Relaxed structures: InGaAl2As2Sb2

In strained InGaAl2As2Sb2, one Al atom in 8 (next to 3 As and 1 Sb) was replaced by Cd, Sn or Pb. All runs used one cell of 32 atoms, in which the atoms and the lattice normal to the strained plane relaxed.

InGaAl2As2Sb2 (Pm), under +1.2% of biaxial strain in the (001) plane (on the ordered crystal's own axes), relaxed in PBE (VASP):
{"group": "Pm", "cell": {"a": 7.455, "b": 4.358, "c": 7.55, "beta": 109.62}, "sites": [["Al", "1a", 0.5179, 0, 0.5056], ["Al", "1a", 0.9829, 0, 0.9942], ["As", "1a", 0.6243, 0, 0.8738], ["As", "1b", 0.6106, 0.5, 0.3721], ["Ga", "1b", 0.5127, 0.5, 0.0051], ["In", "1b", 0.9873, 0.5, 0.4961], ["Sb", "1a", 0.1371, 0, 0.3653], ["Sb", "1b", 0.1272, 0.5, 0.8878]]}

InGaAl2As2Sb2 (Pm), under +1.2% of biaxial strain in the (001) plane (on the ordered crystal's own axes), relaxed in TPSS (VASP):
{"group": "Pm", "cell": {"a": 7.407, "b": 4.358, "c": 7.55, "beta": 109.74}, "sites": [["Al", "1b", 0.5187, 0.5, 0.5057], ["Al", "1b", 0.9832, 0.5, 0.9945], ["As", "1a", 0.6099, 0, 0.3716], ["As", "1b", 0.6237, 0.5, 0.8735], ["Ga", "1a", 0.5126, 0, 0.0049], ["In", "1a", 0.9883, 0, 0.4967], ["Sb", "1a", 0.127, 0, 0.8878], ["Sb", "1b", 0.1367, 0.5, 0.3653]]}

Cd substituting for Al (next to 3 As and 1 Sb) in InGaAl2As2Sb2 (Pm), under +1.2% of biaxial strain in the (001) plane (on the ordered crystal's own axes), 1 in 8, relaxed in PBE (VASP):
32
Lattice="8.715 0 0 4.3575 -5.0545 7.0761 0 -10.0457 -7.0716" pbc="T T T"
Sb 2.18 -8.884 -6.167
Sb 6.535 -8.884 -6.167
Cd 8.715 -12.608 -3.36
Al 4.358 -12.502 -3.362
Ga 2.219 -8.787 -3.434
Ga 6.496 -8.787 -3.434
Al 4.358 -5.011 -3.435
Al 8.715 -5.05 -3.382
As 2.262 -11.247 -2.738
As 6.453 -11.247 -2.738
As 8.715 -7.55 -2.665
As 4.358 -7.48 -2.657
In 6.497 -11.329 -0.118
In 10.934 -11.329 -0.118
Al 8.715 -7.552 -0.143
Al 4.358 -7.52 -0.13
In 2.173 -3.784 -0.13
In 6.542 -3.784 -0.13
Sb 6.547 -6.379 0.931
Sb 10.883 -6.379 0.931
Sb 8.715 -2.388 0.905
Sb 8.715 -9.98 0.951
Sb 4.358 -9.928 1.021
Sb 4.358 -2.446 1.02
Ga 6.544 -6.342 3.663
Ga 10.886 -6.342 3.663
As 6.533 -8.865 4.304
As 10.897 -8.865 4.304
As 4.358 -5.011 4.386
As 8.715 -5.189 4.462
Al 4.358 -5.049 6.889
Al 8.715 -5.109 6.953

Sn substituting for Al (next to 3 As and 1 Sb) in InGaAl2As2Sb2 (Pm), under +1.2% of biaxial strain in the (001) plane (on the ordered crystal's own axes), 1 in 8, relaxed in PBE (VASP):
32
Lattice="8.715 0 0 4.3575 -5.0483 7.0518 0 -10.052 -7.0607" pbc="T T T"
Sb 2.185 -8.884 -6.171
Sb 6.53 -8.884 -6.171
Ga 2.216 -8.727 -3.456
Ga 6.499 -8.727 -3.456
Al 4.358 -12.586 -3.414
Sn 8.715 -12.555 -3.371
Al 8.715 -5.053 -3.391
Al 4.358 -5.001 -3.426
As 2.334 -11.215 -2.72
As 6.381 -11.215 -2.72
As 4.358 -7.464 -2.654
As 8.715 -7.542 -2.663
In 6.513 -11.311 -0.074
In 10.917 -11.311 -0.074
Al 8.715 -7.552 -0.139
Al 4.358 -7.532 -0.128
In 2.213 -3.814 -0.105
In 6.502 -3.814 -0.105
Sb 8.715 -2.423 0.831
Sb 8.715 -9.968 0.943
Sb 6.542 -6.405 0.909
Sb 10.888 -6.405 0.909
Sb 4.358 -9.939 0.992
Sb 4.358 -2.434 0.982
Ga 6.507 -6.373 3.625
Ga 10.924 -6.373 3.625
As 6.524 -8.871 4.3
As 10.906 -8.871 4.3
As 8.715 -5.228 4.431
As 4.358 -5.043 4.393
Al 8.715 -5.075 6.945
Al 4.358 -5.01 6.909

Pb substituting for Al (next to 3 As and 1 Sb) in InGaAl2As2Sb2 (Pm), under +1.2% of biaxial strain in the (001) plane (on the ordered crystal's own axes), 1 in 8, relaxed in PBE (VASP):
32
Lattice="8.715 0 0 4.3575 -5.0524 7.0769 0 -10.0478 -7.0769" pbc="T T T"
Sb 2.186 -8.879 -6.197
Sb 6.529 -8.879 -6.197
Ga 2.233 -8.713 -3.476
Ga 6.482 -8.713 -3.476
Al 4.358 -4.993 -3.452
Al 4.358 -12.58 -3.417
Al 8.715 -5.06 -3.385
Pb 8.715 -12.548 -3.342
As 2.411 -11.163 -2.695
As 6.304 -11.163 -2.695
As 8.715 -7.549 -2.667
As 4.358 -7.441 -2.654
In 6.493 -11.3 -0.06
In 10.937 -11.3 -0.06
Al 8.715 -7.558 -0.139
Al 4.358 -7.526 -0.12
In 2.212 -3.809 -0.112
In 6.503 -3.809 -0.112
Sb 8.715 -2.415 0.791
Sb 8.715 -9.974 0.941
Sb 6.546 -6.4 0.911
Sb 10.884 -6.4 0.911
Sb 4.358 -9.923 1.032
Sb 4.358 -2.449 1.001
Ga 6.51 -6.399 3.632
Ga 10.921 -6.399 3.632
As 6.526 -8.886 4.318
As 10.904 -8.886 4.318
As 4.358 -5.045 4.399
As 8.715 -5.323 4.478
Al 4.358 -5.015 6.914
Al 8.715 -5.106 6.978

Pb substituting for Al (next to 3 As and 1 Sb) in InGaAl2As2Sb2 (Pm), under +1.2% of biaxial strain in the (001) plane (on the ordered crystal's own axes), 1 in 8, relaxed in TPSS (VASP):
32
Lattice="8.715 0 0 4.3575 -5.0527 7.0181 0 -10.0475 -7.0175" pbc="T T T"
Sb 2.187 -8.879 -6.153
Sb 6.528 -8.879 -6.153
Ga 2.242 -8.698 -3.45
Ga 6.473 -8.698 -3.45
Al 4.358 -12.582 -3.385
Al 8.715 -5.059 -3.352
Al 4.358 -4.984 -3.422
Pb 8.715 -12.541 -3.269
As 2.427 -11.145 -2.684
As 6.288 -11.145 -2.684
As 8.715 -7.547 -2.653
As 4.358 -7.429 -2.638
In 6.49 -11.302 -0.059
In 10.94 -11.302 -0.059
Al 8.715 -7.563 -0.138
Al 4.358 -7.527 -0.117
In 2.206 -3.809 -0.098
In 6.509 -3.809 -0.098
Sb 8.715 -2.419 0.808
Sb 8.715 -9.98 0.923
Sb 6.547 -6.404 0.899
Sb 10.883 -6.404 0.899
Sb 4.358 -9.923 1.019
Sb 4.358 -2.455 0.988
Ga 6.51 -6.408 3.6
Ga 10.92 -6.408 3.6
As 6.524 -8.887 4.28
As 10.906 -8.887 4.28
As 8.715 -5.341 4.432
As 4.358 -5.051 4.36
Al 8.715 -5.112 6.919
Al 4.358 -5.027 6.865
